Relaxed structures: Hf4PtPd

In Hf4PtPd, every Pd atom was replaced by Zn or Rh. Each began in the structure of Hf4PtPd, and the atoms and the lattice relaxed within its symmetry.

Hf4PtPd (P4/mmm), relaxed in SOGGA (VASP):
{"group": "P4/mmm", "cell": {"a": 3.267, "c": 10.466}, "sites": [["Hf", "2g", 0, 0, 0.3439], ["Hf", "2h", 0.5, 0.5, 0.1585], ["Pd", "1a", 0, 0, 0], ["Pt", "1d", 0.5, 0.5, 0.5]]}

Hf4PtPd (P4/mmm), relaxed in LAK (VASP):
{"group": "P4/mmm", "cell": {"a": 3.305, "c": 10.995}, "sites": [["Hf", "2g", 0, 0, 0.3452], ["Hf", "2h", 0.5, 0.5, 0.1612], ["Pd", "1a", 0, 0, 0], ["Pt", "1d", 0.5, 0.5, 0.5]]}

Hf4PtZn (P4/mmm), relaxed in PBEsol (our DFT code):
{"group": "P4/mmm", "cell": {"a": 3.25, "c": 10.748}, "sites": [["Hf", "2g", 0, 0, 0.3435], ["Hf", "2h", 0.5, 0.5, 0.159], ["Pt", "1d", 0.5, 0.5, 0.5], ["Zn", "1a", 0, 0, 0]]}

Hf4PtZn (P4/mmm), relaxed in SOGGA (VASP):
{"group": "P4/mmm", "cell": {"a": 3.241, "c": 10.7}, "sites": [["Hf", "2g", 0, 0, 0.344], ["Hf", "2h", 0.5, 0.5, 0.1591], ["Pt", "1d", 0.5, 0.5, 0.5], ["Zn", "1a", 0, 0, 0]]}

Hf4PtZn (P4/mmm), relaxed in LAK (VASP):
{"group": "P4/mmm", "cell": {"a": 3.306, "c": 11.028}, "sites": [["Hf", "2g", 0, 0, 0.3451], ["Hf", "2h", 0.5, 0.5, 0.1616], ["Pt", "1d", 0.5, 0.5, 0.5], ["Zn", "1a", 0, 0, 0]]}

Hf4PtRh (P4/mmm), relaxed in PBEsol (our DFT code):
{"group": "P4/mmm", "cell": {"a": 3.263, "c": 10.423}, "sites": [["Hf", "2g", 0, 0, 0.3416], ["Hf", "2h", 0.5, 0.5, 0.1543], ["Pt", "1d", 0.5, 0.5, 0.5], ["Rh", "1a", 0, 0, 0]]}

Hf4PtRh (P4/mmm), relaxed in SOGGA (VASP):
{"group": "P4/mmm", "cell": {"a": 3.253, "c": 10.366}, "sites": [["Hf", "2g", 0, 0, 0.3419], ["Hf", "2h", 0.5, 0.5, 0.1543], ["Pt", "1d", 0.5, 0.5, 0.5], ["Rh", "1a", 0, 0, 0]]}

Hf4PtRh (P4/mmm), relaxed in LAK (VASP):
{"group": "P4/mmm", "cell": {"a": 3.306, "c": 10.756}, "sites": [["Hf", "2g", 0, 0, 0.3426], ["Hf", "2h", 0.5, 0.5, 0.1551], ["Pt", "1d", 0.5, 0.5, 0.5], ["Rh", "1a", 0, 0, 0]]}
